Y2InGaO6 (R3)

Y2InGaO6 was derived from ScInO3 (R-3; itself made from In2O3 by substitution) by replacing 50% of the In by Ga in an ordered pattern, then replacing Sc by Y.

Method
The geometry is from PBEsol (420 eV cutoff) under symmetry constraints. Values from the machine-learned potential MACE-MPA-0 follow a separate relaxation.

Computing times, on virtual CPUs of a shared Intel Xeon (Granite Rapids) server
Method | k-points | One run
PBEsol | 6×6×6 | 62 s on 1 CPU
MACE-MPA-0 | n/a | under 1 s on 1 CPU
One run is the wall time to compute the 10-atom cell from scratch, at fixed geometry with those k-points, plus any analysis of its bands, orbitals and charges, which differs between methods.

Properties
Band gap (eV): PBEsol gives 3.34
Formation energy (eV/atom): PBEsol gives −2.640, MACE-MPA-0 gives −2.708
Volume per atom (Å³): PBEsol gives 12.63, MACE-MPA-0 gives 13.20
Bulk modulus (GPa): PBEsol gives 163, MACE-MPA-0 gives 148
Shear modulus (GPa): PBEsol gives 59, MACE-MPA-0 gives 55
Highest TO phonon at Γ (cm⁻¹): PBEsol gives 609, MACE-MPA-0 gives 584

In PBEsol the gap is indirect; the valence edge is mainly O p.

Stability
At 0 K, PBEsol finds no imaginary vibration at the zone centre.

Structure
The crystal is trigonal (R3). Its primitive cell in extended XYZ format, in Å:
10
Lattice="4.1835 -2.8671 2.751 0.3945 -5.7562 0 4.1835 -2.8671 -2.751" pbc="T T T"
O 2.351 -5.687 -1.187
O 3.417 -4.874 1.961
O 5.051 -3.628 -0.774
O 6.23 -5.877 1.067
O 3.837 -7.702 0.67
O 5.307 -6.581 -1.738
Y 7.587 -9.949 0
Y 1.223 -1.604 0
Ga 5.69 -7.462 0
In 3.116 -4.086 0

Y has 6 O at 2.18 to 2.35 Å; In has 6 O at 2.13 to 2.27 Å; Ga has 6 O at 1.99 to 2.09 Å.